Relaxed structures: PbCd5S4Se2

In PbCd5S4Se2, every Cd atom was replaced by Mg, Zn or Hg. Each began in the structure of PbCd5S4Se2, and the atoms and the lattice relaxed within its symmetry.

PbCd5S4Se2 (P3m1), unstable to distortion according to a learned potential, relaxed in PBEsol (GPAW):
{"group": "P3m1", "cell": {"a": 4.182, "c": 21.401}, "sites": [["Cd", "1a", 0, 0, 0.5129], ["Cd", "1a", 0, 0, 0.8207], ["Cd", "1c", "2/3", "1/3", 0.36], ["Cd", "1c", "2/3", "1/3", 0.6668], ["Cd", "1c", "2/3", "1/3", 0.9742], ["Pb", "1a", 0, 0, 0.1694], ["S", "1a", 0, 0, 0.6323], ["S", "1a", 0, 0, 0.9402], ["S", "1c", "2/3", "1/3", 0.4786], ["S", "1c", "2/3", "1/3", 0.7862], ["Se", "1a", 0, 0, 0.314], ["Se", "1c", "2/3", "1/3", 0.0987]]}

PbCd5S4Se2 (P3m1), unstable to distortion according to a learned potential, relaxed in BEEF-vdW (VASP):
{"group": "P3m1", "cell": {"a": 4.3, "c": 21.996}, "sites": [["Cd", "1a", 0, 0, 0.5128], ["Cd", "1a", 0, 0, 0.8208], ["Cd", "1c", "2/3", "1/3", 0.3594], ["Cd", "1c", "2/3", "1/3", 0.6668], ["Cd", "1c", "2/3", "1/3", 0.9745], ["Pb", "1a", 0, 0, 0.1688], ["S", "1a", 0, 0, 0.6323], ["S", "1a", 0, 0, 0.9404], ["S", "1c", "2/3", "1/3", 0.4784], ["S", "1c", "2/3", "1/3", 0.7863], ["Se", "1a", 0, 0, 0.3135], ["Se", "1c", "2/3", "1/3", 0.0997]]}

PbMg5S4Se2 (P3m1), unstable to distortion according to a learned potential, relaxed in PBEsol (GPAW):
{"group": "P3m1", "cell": {"a": 4.121, "c": 20.533}, "sites": [["Mg", "1a", 0, 0, 0.5149], ["Mg", "1a", 0, 0, 0.8158], ["Mg", "1c", "2/3", "1/3", 0.3651], ["Mg", "1c", "2/3", "1/3", 0.6653], ["Mg", "1c", "2/3", "1/3", 0.9654], ["Pb", "1a", 0, 0, 0.1689], ["S", "1a", 0, 0, 0.6355], ["S", "1a", 0, 0, 0.9364], ["S", "1c", "2/3", "1/3", 0.4854], ["S", "1c", "2/3", "1/3", 0.7859], ["Se", "1a", 0, 0, 0.3219], ["Se", "1c", "2/3", "1/3", 0.0936]]}

PbMg5S4Se2 (P3m1), unstable to distortion according to a learned potential, relaxed in BEEF-vdW (VASP):
{"group": "P3m1", "cell": {"a": 4.152, "c": 21.009}, "sites": [["Mg", "1a", 0, 0, 0.5158], ["Mg", "1a", 0, 0, 0.8163], ["Mg", "1c", "2/3", "1/3", 0.366], ["Mg", "1c", "2/3", "1/3", 0.666], ["Mg", "1c", "2/3", "1/3", 0.9654], ["Pb", "1a", 0, 0, 0.1691], ["S", "1a", 0, 0, 0.6349], ["S", "1a", 0, 0, 0.9353], ["S", "1c", "2/3", "1/3", 0.4849], ["S", "1c", "2/3", "1/3", 0.7851], ["Se", "1a", 0, 0, 0.3228], ["Se", "1c", "2/3", "1/3", 0.0924]]}

PbZn5S4Se2 (P3m1), unstable to distortion according to a learned potential, relaxed in PBEsol (GPAW):
{"group": "P3m1", "cell": {"a": 3.862, "c": 20.47}, "sites": [["Pb", "1a", 0, 0, 0.17], ["S", "1a", 0, 0, 0.6337], ["S", "1a", 0, 0, 0.9329], ["S", "1c", "2/3", "1/3", 0.4844], ["S", "1c", "2/3", "1/3", 0.7832], ["Se", "1a", 0, 0, 0.3249], ["Se", "1c", "2/3", "1/3", 0.0867], ["Zn", "1a", 0, 0, 0.5181], ["Zn", "1a", 0, 0, 0.8172], ["Zn", "1c", "2/3", "1/3", 0.3697], ["Zn", "1c", "2/3", "1/3", 0.6676], ["Zn", "1c", "2/3", "1/3", 0.9657]]}

PbZn5S4Se2 (P3m1), unstable to distortion according to a learned potential, relaxed in BEEF-vdW (VASP):
{"group": "P3m1", "cell": {"a": 3.961, "c": 20.901}, "sites": [["Pb", "1a", 0, 0, 0.17], ["S", "1a", 0, 0, 0.6338], ["S", "1a", 0, 0, 0.9334], ["S", "1c", "2/3", "1/3", 0.4842], ["S", "1c", "2/3", "1/3", 0.7837], ["Se", "1a", 0, 0, 0.3246], ["Se", "1c", "2/3", "1/3", 0.088], ["Zn", "1a", 0, 0, 0.5174], ["Zn", "1a", 0, 0, 0.8171], ["Zn", "1c", "2/3", "1/3", 0.3686], ["Zn", "1c", "2/3", "1/3", 0.6674], ["Zn", "1c", "2/3", "1/3", 0.9658]]}

PbHg5S4Se2 (P3m1), unstable to distortion according to a learned potential, relaxed in PBEsol (GPAW):
{"group": "P3m1", "cell": {"a": 4.228, "c": 21.672}, "sites": [["Hg", "1a", 0, 0, 0.5119], ["Hg", "1a", 0, 0, 0.8209], ["Hg", "1c", "2/3", "1/3", 0.3587], ["Hg", "1c", "2/3", "1/3", 0.6664], ["Hg", "1c", "2/3", "1/3", 0.975], ["Pb", "1a", 0, 0, 0.1688], ["S", "1a", 0, 0, 0.6322], ["S", "1a", 0, 0, 0.9416], ["S", "1c", "2/3", "1/3", 0.4778], ["S", "1c", "2/3", "1/3", 0.787], ["Se", "1a", 0, 0, 0.3132], ["Se", "1c", "2/3", "1/3", 0.1006]]}

PbHg5S4Se2 (P3m1), unstable to distortion according to a learned potential, relaxed in BEEF-vdW (VASP):
{"group": "P3m1", "cell": {"a": 4.352, "c": 22.374}, "sites": [["Hg", "1a", 0, 0, 0.5118], ["Hg", "1a", 0, 0, 0.8207], ["Hg", "1c", "2/3", "1/3", 0.3584], ["Hg", "1c", "2/3", "1/3", 0.6663], ["Hg", "1c", "2/3", "1/3", 0.9747], ["Pb", "1a", 0, 0, 0.1678], ["S", "1a", 0, 0, 0.6324], ["S", "1a", 0, 0, 0.9421], ["S", "1c", "2/3", "1/3", 0.4779], ["S", "1c", "2/3", "1/3", 0.7873], ["Se", "1a", 0, 0, 0.313], ["Se", "1c", "2/3", "1/3", 0.1017]]}

PbHg5S4Se2 (P3m1), held on the lattice of PbCd5S4Se2, relaxed in r2SCAN (VASP):
{"group": "P3m1", "cell": {"a": 4.233, "c": 21.612}, "sites": [["Hg", "1a", 0, 0, 0.5116], ["Hg", "1a", 0, 0, 0.8204], ["Hg", "1c", "2/3", "1/3", 0.3587], ["Hg", "1c", "2/3", "1/3", 0.666], ["Hg", "1c", "2/3", "1/3", 0.9741], ["Pb", "1a", 0, 0, 0.169], ["S", "1a", 0, 0, 0.6328], ["S", "1a", 0, 0, 0.9418], ["S", "1c", "2/3", "1/3", 0.4785], ["S", "1c", "2/3", "1/3", 0.7873], ["Se", "1a", 0, 0, 0.3136], ["Se", "1c", "2/3", "1/3", 0.1002]]}

PbHg5S4Se2 (P3m1), held on the lattice of PbCd5S4Se2, relaxed in PBEsol (GPAW):
{"group": "P3m1", "cell": {"a": 4.182, "c": 21.4}, "sites": [["Hg", "1a", 0, 0, 0.5117], ["Hg", "1a", 0, 0, 0.8211], ["Hg", "1c", "2/3", "1/3", 0.3585], ["Hg", "1c", "2/3", "1/3", 0.6665], ["Hg", "1c", "2/3", "1/3", 0.9754], ["Pb", "1a", 0, 0, 0.1699], ["S", "1a", 0, 0, 0.632], ["S", "1a", 0, 0, 0.9417], ["S", "1c", "2/3", "1/3", 0.4775], ["S", "1c", "2/3", "1/3", 0.7869], ["Se", "1a", 0, 0, 0.3122], ["Se", "1c", "2/3", "1/3", 0.1004]]}

PbHg5S4Se2 (P3m1), held on the lattice of PbCd5S4Se2, relaxed in BEEF-vdW (VASP):
{"group": "P3m1", "cell": {"a": 4.3, "c": 21.994}, "sites": [["Hg", "1a", 0, 0, 0.5116], ["Hg", "1a", 0, 0, 0.8211], ["Hg", "1c", "2/3", "1/3", 0.358], ["Hg", "1c", "2/3", "1/3", 0.6664], ["Hg", "1c", "2/3", "1/3", 0.9754], ["Pb", "1a", 0, 0, 0.1691], ["S", "1a", 0, 0, 0.6323], ["S", "1a", 0, 0, 0.9422], ["S", "1c", "2/3", "1/3", 0.4776], ["S", "1c", "2/3", "1/3", 0.7873], ["Se", "1a", 0, 0, 0.3118], ["Se", "1c", "2/3", "1/3", 0.1014]]}
